Relaxed structures: Fe15Co

One point defect at a time was put into Fe15Co: Fe vacancy (site 4 of 4); He interstitial. The perfect cell has 32 atoms. Its lattice was held, and the atoms relaxed.

Fe15Co (Pm-3m), spin-polarized, relaxed in r2SCAN:
{"group": "Pm-3m", "cell": {"a": 5.725}, "sites": [["Co", "1b", 0.5, 0.5, 0.5], ["Fe", "1a", 0, 0, 0], ["Fe", "3c", 0, 0.5, 0.5], ["Fe", "3d", 0, 0, 0.5], ["Fe", "8g", 0.2521, 0.2521, 0.2521]]}

A neutral Fe vacancy (site 4 of 4) in Fe15Co (Pm-3m), 32-atom cell, spin-polarized, relaxed in r2SCAN:
{"group": "R3m", "cell": {"a": 8.096, "c": 19.832}, "sites": [["Co", "3a", 0, 0, 0.2491], ["Co", "3a", 0, 0, 0.752], ["Fe", "3a", 0, 0, 0.1263], ["Fe", "3a", 0, 0, 0.3747], ["Fe", "3a", 0, 0, 0.5012], ["Fe", "3a", 0, 0, 0.6251], ["Fe", "3a", 0, 0, 0.9938], ["Fe", "9b", 0.0013, 0.5006, 0.1226], ["Fe", "9b", 0.0018, 0.5009, 0.3752], ["Fe", "9b", 0.0026, 0.5013, 0.8752], ["Fe", "9b", 0.0034, 0.5017, 0.7507], ["Fe", "9b", 0.0185, 0.5093, 0.5026], ["Fe", "9b", 0.1679, 0.3358, 0.3327], ["Fe", "9b", 0.1717, 0.3434, 0.9604], ["Fe", "9b", 0.1756, 0.3512, 0.5815]]}

A neutral Fe vacancy (site 4 of 4) in Fe15Co (Pm-3m), 32-atom cell, spin-polarized, relaxed in PBEsol:
{"group": "R3m", "cell": {"a": 7.893, "c": 19.333}, "sites": [["Co", "3a", 0, 0, 0.2499], ["Co", "3a", 0, 0, 0.7514], ["Fe", "3a", 0, 0, 0.1256], ["Fe", "3a", 0, 0, 0.3752], ["Fe", "3a", 0, 0, 0.5002], ["Fe", "3a", 0, 0, 0.6256], ["Fe", "3a", 0, 0, 0.9962], ["Fe", "9b", 0.0015, 0.5007, 0.7502], ["Fe", "9b", 0.0094, 0.5047, 0.5012], ["Fe", "9b", 0.1667, 0.3334, 0.2084], ["Fe", "9b", 0.1668, 0.3336, 0.4579], ["Fe", "9b", 0.1668, 0.3336, 0.3331], ["Fe", "9b", 0.167, 0.334, 0.7083], ["Fe", "9b", 0.1675, 0.3349, 0.9588], ["Fe", "9b", 0.1708, 0.3416, 0.5824]]}

A neutral He interstitial in Fe15Co (Pm-3m), 32-atom cell, spin-polarized, relaxed in r2SCAN:
33
Lattice="-5.725 5.725 0 5.725 5.725 0 0 -5.725 -5.725" pbc="T T T"
Fe -4.115 1.437 -4.404
Fe 4.149 1.436 -4.404
Fe -1.428 -1.451 -4.315
Fe 1.462 -1.451 -4.315
Fe -1.41 1.433 -4.31
Fe 1.444 1.433 -4.31
Fe -1.426 4.271 -4.313
Fe 1.46 4.271 -4.313
He 0.017 7.134 -3.602
Fe -2.844 -0.012 -2.891
Fe 0.017 0.003 -2.896
Fe 2.878 -0.012 -2.89
Fe 0.017 2.838 -2.893
Co -2.846 2.852 -2.893
Co 2.88 2.853 -2.893
Fe 0.017 -2.729 -2.81
Fe 0.017 5.56 -2.794
Fe -1.432 1.431 -1.479
Fe 1.466 1.431 -1.479
Fe -1.439 4.244 -1.457
Fe 1.472 4.245 -1.458
Fe -4.257 4.301 -1.458
Fe 4.291 4.3 -1.459
Fe -1.432 7.156 -1.446
Fe 1.466 7.157 -1.446
Fe 0.017 -0.015 -0.059
Fe 0.017 2.86 -0.056
Fe -2.874 2.863 -0.044
Fe 2.909 2.863 -0.045
Fe -2.817 5.705 -0.042
Fe 0.017 5.709 -0.02
Fe 2.851 5.705 -0.042
Fe 0.017 8.583 -0.024

A neutral He interstitial in Fe15Co (Pm-3m), 32-atom cell, spin-polarized, relaxed in PBEsol:
33
Lattice="-5.581 5.581 0 5.581 5.581 0 0 -5.581 -5.581" pbc="T T T"
Fe -4.029 1.384 -4.295
Fe 4.063 1.384 -4.294
Fe -1.384 -1.403 -4.218
Fe 1.417 -1.403 -4.218
Fe -1.366 1.386 -4.214
Fe 1.399 1.386 -4.214
Fe -1.385 4.171 -4.217
Fe 1.418 4.171 -4.217
He 0.018 6.964 -3.508
Fe -2.77 -0.016 -2.816
Fe 0.017 0.002 -2.818
Co -2.772 2.784 -2.817
Fe 0.017 2.768 -2.819
Co 2.805 2.784 -2.817
Fe -2.779 5.565 -2.816
Fe 0.017 -2.67 -2.747
Fe 0.016 5.437 -2.743
Fe -1.387 1.386 -1.434
Fe 1.42 1.386 -1.434
Fe -4.159 4.2 -1.412
Fe -1.391 4.151 -1.412
Fe 1.423 4.151 -1.412
Fe 4.192 4.2 -1.412
Fe -1.385 6.966 -1.407
Fe 1.418 6.967 -1.406
Fe 0.016 -0.013 -0.043
Fe -2.799 2.793 -0.043
Fe 0.016 2.786 -0.046
Fe 2.832 2.793 -0.043
Fe -2.75 5.559 -0.043
Fe 0.016 5.565 -0.021
Fe 2.783 5.559 -0.043
Fe 0.016 8.369 -0.022
